Crystal record: Fe8Co4SnGe3 (P-43m)

Fe8Co4SnGe3 was modelled from Fe2CoGe (F-43m) by replacing 25% of the Ge by Si in an ordered pattern, then replacing Si by Sn.

r2SCAN: meta-GGA DFT (our DFT code), gave the structure
HSE06: hybrid DFT (our DFT code), relaxed for itself
PBEsol: plane-wave DFT (our DFT code), relaxed for itself

Computing times, on virtual CPUs of a shared AMD EPYC server
Method | k-points | One run
r2SCAN (our DFT code) | 6×6×6 | 3.2 min on 1 CPU
PBEsol (our DFT code) | 6×6×6 | 1.8 min on 1 CPU
r2SCAN (our DFT code, second run) | 6×6×6 | 73 s on 2 CPUs
r2SCAN-L (VASP) | 6×6×6 | not given
HSE06 (our DFT code) | 6×6×6 | 2.8 min on 16 CPUs
HISS (our DFT code) | 6×6×6 | 2.6 min on 16 CPUs
PBEsol+DMFT (w2dynamics) | 8×8×8 | not given
One run is the wall time to compute the 16-atom cell from scratch, at fixed geometry with those k-points, plus any analysis of its bands, orbitals and charges, which differs between methods. DMFT's k-points and times are for primitive cells, which can have fewer atoms, and one run covers its bands and all the iterations of its loop.

r2SCAN tends to overstate a metal's moments. HSE06 tends to make a metal's bands too wide and its moments too large, so a GGA is often nearer to measurement. The spins were started parallel, and another order may lie lower.

Formation energy (eV/atom): r2SCAN gives −0.050, HSE06 gives −0.066, PBEsol gives −0.137
Spin moment per atom (μB): r2SCAN gives 1.50, HSE06 gives 1.86, PBEsol gives 1.26
Volume per atom (Å³): r2SCAN gives 11.97, HSE06 gives 12.78, PBEsol gives 11.57
Bulk modulus (GPa): r2SCAN gives 166, PBEsol gives 215

It has no band gap in r2SCAN, and the states at the Fermi level are mainly Fe d and Co d. It has none in HSE06 or HISS either. Dynamical mean-field theory (PBEsol+DMFT in w2dynamics; U = 7.3 eV and J = 0.88 eV on Co d; U = 6.6 eV and J = 0.82 eV on Fe d) describes the paramagnet at 600 K. Such results depend on U and J. The paramagnet is a bad metal, in which d electrons of Fe scatter too strongly to form quasiparticles, so it has no mass enhancement. It has unscreened d moments of up to 2.5 μB.

At 0 K, PBEsol finds no imaginary vibration at the zone centre.

data_Fe8Co4SnGe3
_symmetry_space_group_name_H-M 'P-43m'
_symmetry_Int_Tables_number 215
_cell_length_a 5.765
_cell_length_b 5.765
_cell_length_c 5.765
_cell_angle_alpha 90
_cell_angle_beta 90
_cell_angle_gamma 90
loop_
_atom_site_label
_atom_site_fract_x
_atom_site_fract_y
_atom_site_fract_z
Fe1 0.2564 0.2564 0.7436
Fe2 0.5 0.5 0.5
Fe3 0 0 0.5
Co1 0.2565 0.2565 0.2565
Sn1 0 0 0
Ge1 0 0.5 0.5